Relaxed structures: Pb3ZrTi2O9

In Pb3ZrTi2O9, every Zr atom was replaced by Sn or Hf. Each began in the structure of Pb3ZrTi2O9, and the atoms and the lattice relaxed within its symmetry.

Pb3HfTi2O9 (P4mm), relaxed in PBEsol (VASP):
{"group": "P4mm", "cell": {"a": 3.959, "c": 12.388}, "sites": [["Hf", "1b", 0.5, 0.5, 0.5239], ["O", "1b", 0.5, 0.5, 0.005], ["O", "1b", 0.5, 0.5, 0.3297], ["O", "1b", 0.5, 0.5, 0.6824], ["O", "2c", 0, 0.5, 0.1647], ["O", "2c", 0, 0.5, 0.4894], ["O", "2c", 0, 0.5, 0.8409], ["Pb", "1a", 0, 0, 0.0372], ["Pb", "1a", 0, 0, 0.3596], ["Pb", "1a", 0, 0, 0.7166], ["Ti", "1b", 0.5, 0.5, 0.1857], ["Ti", "1b", 0.5, 0.5, 0.8601]]}
